Relaxed structures: La2Ni2GeSi

In La2Ni2GeSi, one Ni atom in 8 (next to 3 Ge) was replaced by Co or Pt. All runs used one cell of 24 atoms, in which the atoms and the lattice relaxed.

La2Ni2GeSi (P-6m2), relaxed in optPBE-vdW (VASP):
{"group": "P-6m2", "cell": {"a": 4.134, "c": 8.621}, "sites": [["Ge", "1b", 0, 0, 0.5], ["La", "2i", "2/3", "1/3", 0.2472], ["Ni", "1a", 0, 0, 0], ["Ni", "1d", "1/3", "2/3", 0.5], ["Si", "1c", "1/3", "2/3", 0]]}

La2Ni2GeSi (P-6m2), relaxed in HSE06 (our DFT code):
{"group": "P-6m2", "cell": {"a": 4.091, "c": 8.653}, "sites": [["Ge", "1b", 0, 0, 0.5], ["La", "2i", "2/3", "1/3", 0.2473], ["Ni", "1a", 0, 0, 0], ["Ni", "1d", "1/3", "2/3", 0.5], ["Si", "1c", "1/3", "2/3", 0]]}

La2Ni2GeSi (P-6m2), relaxed in HISS (our DFT code):
{"group": "P-6m2", "cell": {"a": 4.089, "c": 8.646}, "sites": [["Ge", "1b", 0, 0, 0.5], ["La", "2h", "1/3", "2/3", 0.2473], ["Ni", "1a", 0, 0, 0], ["Ni", "1f", "2/3", "1/3", 0.5], ["Si", "1e", "2/3", "1/3", 0]]}

Co substituting for Ni (next to 3 Ge) in La2Ni2GeSi (P-6m2), 1 in 8, relaxed in r2SCAN (our DFT code):
{"group": "P-6m2", "cell": {"a": 8.154, "c": 8.707}, "sites": [["Co", "1b", 0, 0, 0.5], ["Ge", "1d", "1/3", "2/3", 0.5], ["Ge", "3k", 0.3292, 0.1646, 0.5], ["La", "2i", "2/3", "1/3", 0.2487], ["La", "6n", 0.1668, 0.3336, 0.247], ["Ni", "1c", "1/3", "2/3", 0], ["Ni", "3j", 0.3326, 0.1663, 0], ["Ni", "3k", 0.5012, 0.0024, 0.5], ["Si", "1a", 0, 0, 0], ["Si", "3j", 0.5004, 0.0009, 0]]}

Co substituting for Ni (next to 3 Ge) in La2Ni2GeSi (P-6m2), 1 in 8, relaxed in PBEsol (our DFT code):
{"group": "P-6m2", "cell": {"a": 8.098, "c": 8.521}, "sites": [["Co", "1b", 0, 0, 0.5], ["Ge", "1d", "1/3", "2/3", 0.5], ["Ge", "3k", 0.3302, 0.1651, 0.5], ["La", "2i", "2/3", "1/3", 0.2486], ["La", "6n", 0.1666, 0.3331, 0.2479], ["Ni", "1c", "1/3", "2/3", 0], ["Ni", "3j", 0.3326, 0.1663, 0], ["Ni", "3k", 0.5009, 0.0018, 0.5], ["Si", "1a", 0, 0, 0], ["Si", "3j", 0.5002, 0.0004, 0]]}

Co substituting for Ni (next to 3 Ge) in La2Ni2GeSi (P-6m2), 1 in 8, relaxed in optPBE-vdW (VASP):
{"group": "P-6m2", "cell": {"a": 8.26, "c": 8.618}, "sites": [["Co", "1b", 0, 0, 0.5], ["Ge", "1d", "1/3", "2/3", 0.5], ["Ge", "3k", 0.3293, 0.1647, 0.5], ["La", "2i", "2/3", "1/3", 0.2485], ["La", "6n", 0.1667, 0.3333, 0.2472], ["Ni", "1c", "1/3", "2/3", 0], ["Ni", "3j", 0.3327, 0.1663, 0], ["Ni", "3k", 0.5011, 0.0022, 0.5], ["Si", "1a", 0, 0, 0], ["Si", "3j", 0.5003, 0.0006, 0]]}

Co substituting for Ni (next to 3 Ge) in La2Ni2GeSi (P-6m2), 1 in 8, relaxed in HSE06 (our DFT code):
{"group": "P-6m2", "cell": {"a": 8.163, "c": 8.661}, "sites": [["Co", "1b", 0, 0, 0.5], ["Ge", "1d", "1/3", "2/3", 0.5], ["Ge", "3k", 0.3267, 0.1633, 0.5], ["La", "2i", "2/3", "1/3", 0.2475], ["La", "6n", 0.1665, 0.333, 0.2467], ["Ni", "1c", "1/3", "2/3", 0], ["Ni", "3j", 0.3329, 0.1664, 0], ["Ni", "3k", 0.502, 0.004, 0.5], ["Si", "1a", 0, 0, 0], ["Si", "3j", 0.5002, 0.0005, 0]]}

Co substituting for Ni (next to 3 Ge) in La2Ni2GeSi (P-6m2), 1 in 8, relaxed in HISS (our DFT code):
{"group": "P-6m2", "cell": {"a": 8.152, "c": 8.67}, "sites": [["Co", "1b", 0, 0, 0.5], ["Ge", "1d", "1/3", "2/3", 0.5], ["Ge", "3k", 0.3261, 0.1631, 0.5], ["La", "2i", "2/3", "1/3", 0.2471], ["La", "6n", 0.1661, 0.3323, 0.2469], ["Ni", "1c", "1/3", "2/3", 0], ["Ni", "3j", 0.3331, 0.1665, 0], ["Ni", "3k", 0.502, 0.004, 0.5], ["Si", "1a", 0, 0, 0], ["Si", "3j", 0.5002, 0.0004, 0]]}

Pt substituting for Ni (next to 3 Ge) in La2Ni2GeSi (P-6m2), 1 in 8, relaxed in r2SCAN (our DFT code):
{"group": "P-6m2", "cell": {"a": 8.219, "c": 8.693}, "sites": [["Ge", "1d", "1/3", "2/3", 0.5], ["Ge", "3k", 0.3521, 0.176, 0.5], ["La", "2i", "2/3", "1/3", 0.2387], ["La", "6n", 0.1667, 0.3334, 0.2479], ["Ni", "1c", "1/3", "2/3", 0], ["Ni", "3j", 0.3327, 0.1663, 0], ["Ni", "3k", 0.0047, 0.5024, 0.5], ["Pt", "1b", 0, 0, 0.5], ["Si", "1a", 0, 0, 0], ["Si", "3j", 0.0029, 0.5014, 0]]}

Pt substituting for Ni (next to 3 Ge) in La2Ni2GeSi (P-6m2), 1 in 8, relaxed in PBEsol (our DFT code):
{"group": "P-6m2", "cell": {"a": 8.165, "c": 8.507}, "sites": [["Ge", "1d", "1/3", "2/3", 0.5], ["Ge", "3k", 0.3518, 0.1759, 0.5], ["La", "2i", "2/3", "1/3", 0.2388], ["La", "6n", 0.1667, 0.3335, 0.2479], ["Ni", "1c", "1/3", "2/3", 0], ["Ni", "3j", 0.3328, 0.1664, 0], ["Ni", "3k", 0.0049, 0.5025, 0.5], ["Pt", "1b", 0, 0, 0.5], ["Si", "1a", 0, 0, 0], ["Si", "3j", 0.0027, 0.5013, 0]]}

Pt substituting for Ni (next to 3 Ge) in La2Ni2GeSi (P-6m2), 1 in 8, relaxed in optPBE-vdW (VASP):
{"group": "P-6m2", "cell": {"a": 8.326, "c": 8.604}, "sites": [["Ge", "1d", "1/3", "2/3", 0.5], ["Ge", "3k", 0.352, 0.176, 0.5], ["La", "2i", "2/3", "1/3", 0.2384], ["La", "6n", 0.1667, 0.3334, 0.2476], ["Ni", "1c", "1/3", "2/3", 0], ["Ni", "3j", 0.3325, 0.1663, 0], ["Ni", "3k", 0.0051, 0.5026, 0.5], ["Pt", "1b", 0, 0, 0.5], ["Si", "1a", 0, 0, 0], ["Si", "3j", 0.0028, 0.5014, 0]]}

Pt substituting for Ni (next to 3 Ge) in La2Ni2GeSi (P-6m2), 1 in 8, relaxed in HSE06 (our DFT code):
{"group": "P-6m2", "cell": {"a": 8.229, "c": 8.657}, "sites": [["Ge", "1d", "1/3", "2/3", 0.5], ["Ge", "3k", 0.3519, 0.1759, 0.5], ["La", "2i", "2/3", "1/3", 0.2385], ["La", "6n", 0.1671, 0.3342, 0.2474], ["Ni", "1c", "1/3", "2/3", 0], ["Ni", "3j", 0.3323, 0.1661, 0], ["Ni", "3k", 0.0044, 0.5022, 0.5], ["Pt", "1b", 0, 0, 0.5], ["Si", "1a", 0, 0, 0], ["Si", "3j", 0.0031, 0.5015, 0]]}

Pt substituting for Ni (next to 3 Ge) in La2Ni2GeSi (P-6m2), 1 in 8, relaxed in HISS (our DFT code):
{"group": "P-6m2", "cell": {"a": 8.221, "c": 8.658}, "sites": [["Ge", "1d", "1/3", "2/3", 0.5], ["Ge", "3k", 0.352, 0.176, 0.5], ["La", "2i", "2/3", "1/3", 0.2384], ["La", "6n", 0.1672, 0.3344, 0.2474], ["Ni", "1c", "1/3", "2/3", 0], ["Ni", "3j", 0.3321, 0.1661, 0], ["Ni", "3k", 0.0043, 0.5021, 0.5], ["Pt", "1b", 0, 0, 0.5], ["Si", "1a", 0, 0, 0], ["Si", "3j", 0.0033, 0.5017, 0]]}
